Relaxed structures: H2MnFeO4

Hydrostatic pressure was applied to H2MnFeO4. The atoms and the lattice relaxed at each pressure.

H2MnFeO4 (Pmc21), at 2 GPa, spin-polarized, relaxed in r2SCAN (VASP):
{"group": "Pmc2_1", "cell": {"a": 3.034, "b": 4.505, "c": 9.718}, "sites": [["Fe", "2a", 0, 0.1941, 0.8509], ["H", "2a", 0, 0.1697, 0.5894], ["H", "2b", 0.5, 0.3473, 0.4174], ["Mn", "2b", 0.5, 0.2919, 0.1406], ["O", "2a", 0, 0.038, 0.0544], ["O", "2a", 0, 0.4583, 0.6971], ["O", "2b", 0.5, 0.0683, 0.299], ["O", "2b", 0.5, 0.4448, 0.9513]]}

H2MnFeO4 (Pmc21), at 2 GPa, spin-polarized, relaxed in PBEsol (VASP):
{"group": "Pmc2_1", "cell": {"a": 2.864, "b": 4.479, "c": 9.788}, "sites": [["Fe", "2a", 0, 0.1959, 0.8512], ["H", "2a", 0, 0.1694, 0.6002], ["H", "2b", 0.5, 0.343, 0.4097], ["Mn", "2b", 0.5, 0.2943, 0.139], ["O", "2a", 0, 0.0447, 0.0613], ["O", "2a", 0, 0.4507, 0.6904], ["O", "2b", 0.5, 0.0856, 0.2982], ["O", "2b", 0.5, 0.4471, 0.9501]]}

H2MnFeO4 (Pmc21), at 4 GPa, spin-polarized, relaxed in r2SCAN (VASP):
{"group": "Pmc2_1", "cell": {"a": 3.021, "b": 4.477, "c": 9.687}, "sites": [["Fe", "2a", 0, 0.1946, 0.8515], ["H", "2a", 0, 0.1727, 0.5902], ["H", "2b", 0.5, 0.3442, 0.4164], ["Mn", "2b", 0.5, 0.2916, 0.1402], ["O", "2a", 0, 0.0363, 0.0544], ["O", "2a", 0, 0.4573, 0.6966], ["O", "2b", 0.5, 0.0697, 0.2995], ["O", "2b", 0.5, 0.4467, 0.9513]]}

H2MnFeO4 (Pmc21), at 4 GPa, spin-polarized, relaxed in PBEsol (VASP):
{"group": "Pmc2_1", "cell": {"a": 2.846, "b": 4.456, "c": 9.75}, "sites": [["Fe", "2a", 0, 0.1962, 0.8519], ["H", "2a", 0, 0.1728, 0.6007], ["H", "2b", 0.5, 0.3399, 0.4087], ["Mn", "2b", 0.5, 0.2939, 0.1385], ["O", "2a", 0, 0.0431, 0.0611], ["O", "2a", 0, 0.4492, 0.6901], ["O", "2b", 0.5, 0.0871, 0.2986], ["O", "2b", 0.5, 0.4493, 0.9504]]}

H2MnFeO4 (Pmc21), at 6 GPa, spin-polarized, relaxed in r2SCAN (VASP):
{"group": "Pmc2_1", "cell": {"a": 3.007, "b": 4.451, "c": 9.661}, "sites": [["Fe", "2a", 0, 0.195, 0.8521], ["H", "2a", 0, 0.1755, 0.591], ["H", "2b", 0.5, 0.3411, 0.4156], ["Mn", "2b", 0.5, 0.2914, 0.1397], ["O", "2a", 0, 0.0347, 0.0544], ["O", "2a", 0, 0.4564, 0.696], ["O", "2b", 0.5, 0.071, 0.2998], ["O", "2b", 0.5, 0.4487, 0.9513]]}

H2MnFeO4 (Pmc21), at 6 GPa, spin-polarized, relaxed in PBEsol (VASP):
{"group": "Pmc2_1", "cell": {"a": 2.83, "b": 4.434, "c": 9.714}, "sites": [["Fe", "2a", 0, 0.197, 0.8526], ["H", "2a", 0, 0.176, 0.601], ["H", "2b", 0.5, 0.3364, 0.4079], ["Mn", "2b", 0.5, 0.2934, 0.1381], ["O", "2a", 0, 0.0414, 0.0607], ["O", "2a", 0, 0.4484, 0.69], ["O", "2b", 0.5, 0.0877, 0.299], ["O", "2b", 0.5, 0.4517, 0.9507]]}
